Relaxed structures: LiHgP

One point defect at a time was put into strained LiHgP: Li vacancy; P vacancy; Hg vacancy. The perfect cell has 24 atoms. Its lattice was held, and the atoms relaxed.

LiHgP (R3m), under +3% of biaxial strain in the (111) plane, relaxed in PBE (VASP):
{"group": "R3m", "cell": {"a": 4.486, "c": 10.497}, "sites": [["Hg", "3a", 0, 0, 0.7474], ["Li", "3a", 0, 0, 0.2523], ["P", "3a", 0, 0, 0.0003]]}

A neutral Li vacancy in LiHgP (R3m), under +3% of biaxial strain in the (111) plane, 24-atom cell, relaxed in PBE (VASP):
{"group": "R3m", "cell": {"a": 8.973, "c": 20.995}, "sites": [["Hg", "3a", 0, 0, 0.1269], ["Hg", "3a", 0, 0, 0.6255], ["Hg", "9b", 0.0103, 0.5051, 0.6244], ["Hg", "9b", 0.1723, 0.3446, 0.4617], ["Li", "3a", 0, 0, 0.3735], ["Li", "9b", 0.0027, 0.5013, 0.3735], ["Li", "9b", 0.1679, 0.3358, 0.2071], ["P", "3a", 0, 0, 0.0012], ["P", "3a", 0, 0, 0.4992], ["P", "9b", 0.0008, 0.5004, 0.0002], ["P", "9b", 0.1687, 0.3373, 0.833]]}

A neutral P vacancy in LiHgP (R3m), under +3% of biaxial strain in the (111) plane, 24-atom cell, relaxed in PBE (VASP):
23
Lattice="0 -5.1805 -6.9983 -4.4864 -2.5902 6.9983 -4.4864 2.5902 -6.9983" pbc="T T T"
Li -4.543 -2.612 -11.271
Li -2.353 -3.893 -7.888
Li -6.65 -3.828 -7.917
Li -4.557 -0.074 -7.888
P -2.341 -1.341 -7.027
Hg -4.56 -2.621 -6.086
Li -4.496 -5.233 -4.33
Li -6.789 -1.261 -4.33
Li -2.327 -1.332 -4.206
P -0.071 -2.653 -3.515
P -4.548 -2.614 -3.474
P -2.342 1.282 -3.515
Hg -2.272 -4.008 -2.697
Hg -6.758 -3.891 -2.723
Hg -4.617 0.053 -2.697
Li -4.244 -2.439 -0.955
P -2.29 -3.931 -0.01
P -4.559 -0.001 -0.01
Hg -1.902 -1.087 0.701
Hg -4.541 -4.78 0.945
Hg -6.419 -1.526 0.945
P -2.372 -1.358 3.433
Hg -4.524 -2.601 4.885

A neutral Hg vacancy in LiHgP (R3m), under +3% of biaxial strain in the (111) plane, 24-atom cell, relaxed in PBE (VASP):
{"group": "R3m", "cell": {"a": 8.973, "c": 20.995}, "sites": [["Hg", "3a", 0, 0, 0.125], ["Hg", "9b", 0.0124, 0.5062, 0.1256], ["Hg", "9b", 0.1694, 0.3388, 0.9612], ["Li", "3a", 0, 0, 0.3752], ["Li", "3a", 0, 0, 0.8728], ["Li", "9b", 0.036, 0.518, 0.3674], ["Li", "9b", 0.1732, 0.3464, 0.2118], ["P", "3a", 0, 0, 0.5046], ["P", "3a", 0, 0, 0.999], ["P", "9b", 0.0097, 0.5048, 0.0007], ["P", "9b", 0.167, 0.3339, 0.8324]]}
